Relaxed structures: NaTlSe2

In NaTlSe2, every Se atom was replaced by S or Te. Each began in the structure of NaTlSe2, and the atoms and the lattice relaxed within its symmetry.

NaTlSe2 (P-6m2), relaxed in r2SCAN (VASP):
{"group": "P-6m2", "cell": {"a": 4.701, "c": 6.113}, "sites": [["Na", "1a", 0, 0, 0], ["Se", "2i", "2/3", "1/3", 0.2013], ["Tl", "1d", "1/3", "2/3", 0.5]]}

NaTlSe2 (P-6m2), relaxed in SCAN (VASP):
{"group": "P-6m2", "cell": {"a": 4.683, "c": 6.086}, "sites": [["Na", "1a", 0, 0, 0], ["Se", "2i", "2/3", "1/3", 0.2025], ["Tl", "1d", "1/3", "2/3", 0.5]]}

NaTlSe2 (P-6m2), relaxed in SCAN+rVV10 (VASP):
{"group": "P-6m2", "cell": {"a": 4.645, "c": 6.073}, "sites": [["Na", "1a", 0, 0, 0], ["Se", "2i", "2/3", "1/3", 0.2035], ["Tl", "1d", "1/3", "2/3", 0.5]]}

NaTlSe2 (P-6m2), relaxed in ωB97X (VASP):
{"group": "P-6m2", "cell": {"a": 4.828, "c": 6.26}, "sites": [["Na", "1a", 0, 0, 0], ["Se", "2i", "2/3", "1/3", 0.1924], ["Tl", "1d", "1/3", "2/3", 0.5]]}

NaTlS2 (P-6m2), relaxed in r2SCAN (VASP):
{"group": "P-6m2", "cell": {"a": 4.553, "c": 5.879}, "sites": [["Na", "1a", 0, 0, 0], ["S", "2i", "2/3", "1/3", 0.1817], ["Tl", "1d", "1/3", "2/3", 0.5]]}

NaTlS2 (P-6m2), relaxed in PBEsol (VASP):
{"group": "P-6m2", "cell": {"a": 4.531, "c": 5.691}, "sites": [["Na", "1a", 0, 0, 0], ["S", "2i", "2/3", "1/3", 0.1894], ["Tl", "1d", "1/3", "2/3", 0.5]]}

NaTlS2 (P-6m2), relaxed in SCAN (VASP):
{"group": "P-6m2", "cell": {"a": 4.546, "c": 5.832}, "sites": [["Na", "1a", 0, 0, 0], ["S", "2i", "2/3", "1/3", 0.1828], ["Tl", "1d", "1/3", "2/3", 0.5]]}

NaTlS2 (P-6m2), relaxed in SCAN+rVV10 (VASP):
{"group": "P-6m2", "cell": {"a": 4.52, "c": 5.81}, "sites": [["Na", "1a", 0, 0, 0], ["S", "2i", "2/3", "1/3", 0.1838], ["Tl", "1d", "1/3", "2/3", 0.5]]}

NaTlS2 (P-6m2), relaxed in ωB97X (VASP):
{"group": "P-6m2", "cell": {"a": 4.666, "c": 5.976}, "sites": [["Na", "1a", 0, 0, 0], ["S", "2i", "2/3", "1/3", 0.1759], ["Tl", "1d", "1/3", "2/3", 0.5]]}

NaTlTe2 (P-6m2), unstable to distortion according to a learned potential, relaxed in r2SCAN (VASP):
{"group": "P-6m2", "cell": {"a": 5.026, "c": 6.6}, "sites": [["Na", "1a", 0, 0, 0], ["Te", "2i", "2/3", "1/3", 0.2168], ["Tl", "1d", "1/3", "2/3", 0.5]]}

NaTlTe2 (P-6m2), unstable to distortion according to a learned potential, relaxed in PBEsol (VASP):
{"group": "P-6m2", "cell": {"a": 5.013, "c": 6.298}, "sites": [["Na", "1a", 0, 0, 0], ["Te", "2i", "2/3", "1/3", 0.2317], ["Tl", "1d", "1/3", "2/3", 0.5]]}

NaTlTe2 (P-6m2), unstable to distortion according to a learned potential, relaxed in SCAN (VASP):
{"group": "P-6m2", "cell": {"a": 5.012, "c": 6.509}, "sites": [["Na", "1a", 0, 0, 0], ["Te", "2i", "2/3", "1/3", 0.2204], ["Tl", "1d", "1/3", "2/3", 0.5]]}

NaTlTe2 (P-6m2), unstable to distortion according to a learned potential, relaxed in SCAN+rVV10 (VASP):
{"group": "P-6m2", "cell": {"a": 4.964, "c": 6.508}, "sites": [["Na", "1a", 0, 0, 0], ["Te", "2i", "2/3", "1/3", 0.2209], ["Tl", "1d", "1/3", "2/3", 0.5]]}

NaTlS2 (P-6m2), held on the lattice of NaTlSe2, relaxed in r2SCAN (VASP):
{"group": "P-6m2", "cell": {"a": 4.69, "c": 6.128}, "sites": [["Na", "1a", 0, 0, 0], ["S", "2i", "2/3", "1/3", 0.1746], ["Tl", "1d", "1/3", "2/3", 0.5]]}

NaTlS2 (P-6m2), held on the lattice of NaTlSe2, relaxed in PBEsol (VASP):
{"group": "P-6m2", "cell": {"a": 4.629, "c": 5.953}, "sites": [["Na", "1a", 0, 0, 0], ["S", "2i", "2/3", "1/3", 0.181], ["Tl", "1d", "1/3", "2/3", 0.5]]}

NaTlS2 (P-6m2), held on the lattice of NaTlSe2, relaxed in SCAN (VASP):
{"group": "P-6m2", "cell": {"a": 4.672, "c": 6.093}, "sites": [["Na", "1a", 0, 0, 0], ["S", "2i", "2/3", "1/3", 0.1756], ["Tl", "1d", "1/3", "2/3", 0.5]]}

NaTlS2 (P-6m2), held on the lattice of NaTlSe2, relaxed in SCAN+rVV10 (VASP):
{"group": "P-6m2", "cell": {"a": 4.629, "c": 6.086}, "sites": [["Na", "1a", 0, 0, 0], ["S", "2i", "2/3", "1/3", 0.1762], ["Tl", "1d", "1/3", "2/3", 0.5]]}
